Relaxed structures: HfZrN2

Biaxial strain was applied to HfZrN2 in the (0001) plane. Positive strain is tensile. The atoms and the rest of the lattice relaxed, so that the only stress is the imposed one.

HfZrN2 (P-6m2), -1.2% biaxial strain in the (0001) plane, relaxed in PBEsol (VASP):
{"group": "P-6m2", "cell": {"a": 3.104, "c": 5.446}, "sites": [["Hf", "1d", "1/3", "2/3", 0.5], ["N", "2i", "2/3", "1/3", 0.2542], ["Zr", "1a", 0, 0, 0]]}

HfZrN2 (P-6m2), -2.4% biaxial strain in the (0001) plane, relaxed in PBEsol (VASP):
{"group": "P-6m2", "cell": {"a": 3.066, "c": 5.485}, "sites": [["Hf", "1d", "1/3", "2/3", 0.5], ["N", "2i", "2/3", "1/3", 0.2544], ["Zr", "1a", 0, 0, 0]]}

HfZrN2 (P-6m2), -3.6% biaxial strain in the (0001) plane, relaxed in PBEsol (VASP):
{"group": "P-6m2", "cell": {"a": 3.029, "c": 5.526}, "sites": [["Hf", "1d", "1/3", "2/3", 0.5], ["N", "2i", "2/3", "1/3", 0.2544], ["Zr", "1a", 0, 0, 0]]}

HfZrN2 (P-6m2), -3.6% biaxial strain in the (0001) plane, other dimensions held, relaxed in PBEsol (VASP):
{"group": "P-6m2", "cell": {"a": 3.029, "c": 5.412}, "sites": [["Hf", "1d", "1/3", "2/3", 0.5], ["N", "2i", "2/3", "1/3", 0.2541], ["Zr", "1a", 0, 0, 0]]}
